Computed properties of Rb2LiCrI6 (P-3m1)

The starting structure is a calculated one, made by putting other elements into a structure from the Materials Project or the Crystallography Open Database and relaxing it with the learned potential PET-OMat.

We optimised the atoms and lattice with plane-wave PBEsol in VASP, keeping the symmetry. We then ran the hybrid HSE06 (VASP) and AM05+U+SOC (VASP; U = 3 eV on Cr d) on the result.

Computing times, on virtual CPUs of a shared Intel Xeon server
Method | k-points | One run
PBEsol (VASP) | 4×4×4 | not given
AM05+U+SOC (VASP) | 4×4×4 | not given
MS0 (VASP) | 4×4×4 | not given
r2SCAN (GPAW) | 4×4×4 | 9.2 min on 8 CPUs
HSE06 (VASP) | 2×2×2 | not given
PBEsol+DMFT (w2dynamics) | 6×6×6 | not given
One run is the wall time to compute the 10-atom cell from scratch, at fixed geometry with those k-points, plus any analysis of its bands, orbitals and charges, which differs between methods. DMFT's k-points and times are for primitive cells, which can have fewer atoms, and one run covers its bands and all the iterations of its loop.

The formation energy's elemental references include the I2 molecule. The spins were started parallel, and another order may lie lower.

Method | Band gap (eV) | Formation energy (eV/atom) | Spin moment per atom (μB) | Volume per atom (Å³)
PBEsol | 1.04 | −1.176 | 0.30 | 36.96
HSE06 | 1.90 | n/a | 0.30 | n/a
AM05+U+SOC | 0.79 | n/a | 0.30 | n/a

In PBEsol the valence edge is mainly I p; the conduction edge is mainly Cr d. The machine-learned potential MACE-MPA-0 disagrees on the volume per atom, giving 40.34 Å³. The hybrid M06-2X in the program VASP has no result, as it failed a test of convergence. Dynamical mean-field theory (PBEsol+DMFT in w2dynamics; U = 5.7 eV and J = 0.7 eV on Cr d; a static U of 3 eV on I p) describes the paramagnet at 600 K. Such results depend on U and J, and a gap is typically 0.6 eV off. The paramagnet is an insulator, whose states are 23% Cr d just below the gap and 45% just above. It has a gap of about 1.4 eV and unscreened d moments of up to 3.3 μB.

At 0 K, PBEsol finds almost no stiffness against one strain.

The crystal is trigonal (P-3m1). Its primitive cell in extended XYZ format, in Å:
10
Lattice="-3.9401 -6.8244 0 7.8801 0 0 0 0 6.8737" pbc="T T T"
Li 0 0 0
Cr 0 0 3.437
Rb 3.94 -2.275 2.018
Rb 0 -4.55 4.856
I 5.963 -1.107 5.016
I -2.023 -5.718 1.858
I 1.917 -1.107 5.016
I 2.023 -5.718 1.858
I 3.94 -4.611 5.016
I 0 -2.214 1.858